Relaxed structures: Ga4AlN5

Shear strain was applied to Ga4AlN5 between [1-100] and [0001]. The strain is the decrease of the right angle between them, in hundredths of a radian. Indices refer to the conventional cell of the ordered crystal (R3m). On the cubic axes of the simpler crystal in which Al and Ga aren't told apart, [0001] is of the type <111> and [1-100] is of the type <211>. Only the atoms relaxed in the strained cells.

Ga4AlN5 (R3m), +1.12% shear strain between [1-100] and [0001], relaxed in PBEsol (VASP):
{"group": "Cm", "cell": {"a": 5.479, "b": 3.163, "c": 13.02, "beta": 97.42}, "sites": [["Al", "2a", 0.0999, 0.5, 0.7999], ["Ga", "2a", 0.2005, 0, 0.6025], ["Ga", "2a", 0.2997, 0.5, 0.4006], ["Ga", "2a", 0.3992, 0, 0.1991], ["Ga", "2a", 0.4987, 0.5, 0.9978], ["N", "2a", 0.0498, 0, 0.1484], ["N", "2a", 0.1491, 0.5, 0.9462], ["N", "2a", 0.252, 0, 0.7542], ["N", "2a", 0.3509, 0.5, 0.5514], ["N", "2a", 0.4503, 0, 0.3499]]}

Ga4AlN5 (R3m), +2.25% shear strain between [1-100] and [0001], relaxed in PBEsol (VASP):
{"group": "Cm", "cell": {"a": 5.479, "b": 3.163, "c": 13.0, "beta": 96.78}, "sites": [["Al", "2a", 0.0999, 0.5, 0.7999], ["Ga", "2a", 0.2001, 0, 0.6025], ["Ga", "2a", 0.2992, 0.5, 0.4006], ["Ga", "2a", 0.3987, 0, 0.1991], ["Ga", "2a", 0.4982, 0.5, 0.9978], ["N", "2a", 0.0501, 0, 0.1484], ["N", "2a", 0.1494, 0.5, 0.9462], ["N", "2a", 0.2526, 0, 0.7542], ["N", "2a", 0.3513, 0.5, 0.5514], ["N", "2a", 0.4506, 0, 0.3499]]}

Ga4AlN5 (R3m), +3.38% shear strain between [1-100] and [0001], relaxed in PBEsol (VASP):
{"group": "Cm", "cell": {"a": 5.479, "b": 3.163, "c": 12.98, "beta": 96.15}, "sites": [["Al", "2a", 0.0998, 0.5, 0.7999], ["Ga", "2a", 0.1996, 0, 0.6025], ["Ga", "2a", 0.2987, 0.5, 0.4006], ["Ga", "2a", 0.3982, 0, 0.1991], ["Ga", "2a", 0.4978, 0.5, 0.9978], ["N", "2a", 0.0504, 0, 0.1484], ["N", "2a", 0.1498, 0.5, 0.9462], ["N", "2a", 0.2531, 0, 0.7542], ["N", "2a", 0.3516, 0.5, 0.5513], ["N", "2a", 0.4509, 0, 0.3499]]}
